Ta2NbW2Mo (I4mm)

This crystal was derived from Ta3W2Mo (P4/mmm) by replacing 33.3% of the Ta by Nb in an ordered pattern.

How was it computed?
Structure relaxed by r2SCAN in the program VASP. Relaxed separately: PBEsol (Quantum ESPRESSO) and the machine-learned potential MACE-MPA-0.

Computing times, on virtual CPUs of a shared Intel Xeon server
Method | k-points | One run
r2SCAN (VASP) | 7×7×7 | not given
PBEsol (Quantum ESPRESSO) | 7×7×7 | 8.2 min on 8 CPUs
MACE-MPA-0 | n/a | under 1 s on 1 CPU
One run is the wall time to compute the 12-atom cell from scratch, at fixed geometry with those k-points, plus any analysis of its bands, orbitals and charges, which differs between methods.

The density of states is a broadened average over interpolated bands, and can be 20% or more from the value at the Fermi level itself.

Where are the atoms?
The crystal is tetragonal (I4mm). Its primitive cell in POSCAR format:
Ta2NbW2Mo
1.0
-3.223 3.223 0
-3.223 -3.223 0
3.223 0 9.6902
Mo Nb Ta W
2 2 4 4
Direct
0.2499 0.7499 0.4998
0.7499 0.2499 0.4998
0.0002 0.0002 0.0003
0.667 0.667 0.3341
0.4998 0.4998 0.9996
0.1674 0.1674 0.3348
0.3328 0.3328 0.6656
0.8328 0.8328 0.6657
0.0834 0.5834 0.1668
0.5834 0.0834 0.1668
0.4167 0.9167 0.8334
0.9167 0.4167 0.8334

What does the calculation predict?
Property | r2SCAN | PBEsol | MACE-MPA-0
Formation energy (eV/atom) | −0.112 | −0.116 | −0.112
Volume per atom (Å³) | 16.78 | 16.39 | 17.03
Bulk modulus (GPa) | n/a | n/a | 281
Density of states within 0.4 eV of E_F (states/eV per atom) | 0.74 | 0.73 | n/a

It has no band gap in r2SCAN.

What is known of its stability?
At 0 K, MACE-MPA-0 finds no imaginary vibration in a supercell of 48 atoms.